Relaxed structures: PdAl2

In PdAl2, every Al atom was replaced by Si, Ga or In. Each began in the structure of PdAl2, and the atoms and the lattice relaxed within its symmetry.

PdSi2 (Fm-3m), unstable to distortion according to a learned potential, relaxed in LDA (GPAW):
{"group": "Fm-3m", "cell": {"a": 5.722}, "sites": [["Pd", "4a", 0, 0, 0], ["Si", "8c", 0.25, 0.25, 0.25]]}

PdSi2 (Fm-3m), unstable to distortion according to a learned potential, relaxed in LAK (VASP):
{"group": "Fm-3m", "cell": {"a": 5.816}, "sites": [["Pd", "4a", 0, 0, 0], ["Si", "8c", 0.25, 0.25, 0.25]]}

PdGa2 (Fm-3m), relaxed in PBEsol (VASP):
{"group": "Fm-3m", "cell": {"a": 5.9}, "sites": [["Ga", "8c", 0.25, 0.25, 0.25], ["Pd", "4a", 0, 0, 0]]}

PdGa2 (Fm-3m), relaxed in LDA (GPAW):
{"group": "Fm-3m", "cell": {"a": 5.839}, "sites": [["Ga", "8c", 0.25, 0.25, 0.25], ["Pd", "4a", 0, 0, 0]]}

PdGa2 (Fm-3m), relaxed in LAK (VASP):
{"group": "Fm-3m", "cell": {"a": 6.04}, "sites": [["Ga", "8c", 0.25, 0.25, 0.25], ["Pd", "4a", 0, 0, 0]]}

PdIn2 (Fm-3m), relaxed in LAK (VASP):
{"group": "Fm-3m", "cell": {"a": 6.581}, "sites": [["In", "8c", 0.25, 0.25, 0.25], ["Pd", "4a", 0, 0, 0]]}

PdSi2 (Fm-3m), held on the lattice of PdAl2, relaxed in r2SCAN (VASP):
{"group": "Fm-3m", "cell": {"a": 5.901}, "sites": [["Pd", "4a", 0, 0, 0], ["Si", "8c", 0.25, 0.25, 0.25]]}

PdSi2 (Fm-3m), held on the lattice of PdAl2, relaxed in PBEsol (VASP):
{"group": "Fm-3m", "cell": {"a": 5.889}, "sites": [["Pd", "4a", 0, 0, 0], ["Si", "8c", 0.25, 0.25, 0.25]]}

PdSi2 (Fm-3m), held on the lattice of PdAl2, relaxed in LDA (GPAW):
{"group": "Fm-3m", "cell": {"a": 5.843}, "sites": [["Pd", "4a", 0, 0, 0], ["Si", "8c", 0.25, 0.25, 0.25]]}

PdSi2 (Fm-3m), held on the lattice of PdAl2, relaxed in LAK (VASP):
{"group": "Fm-3m", "cell": {"a": 5.954}, "sites": [["Pd", "4a", 0, 0, 0], ["Si", "8c", 0.25, 0.25, 0.25]]}
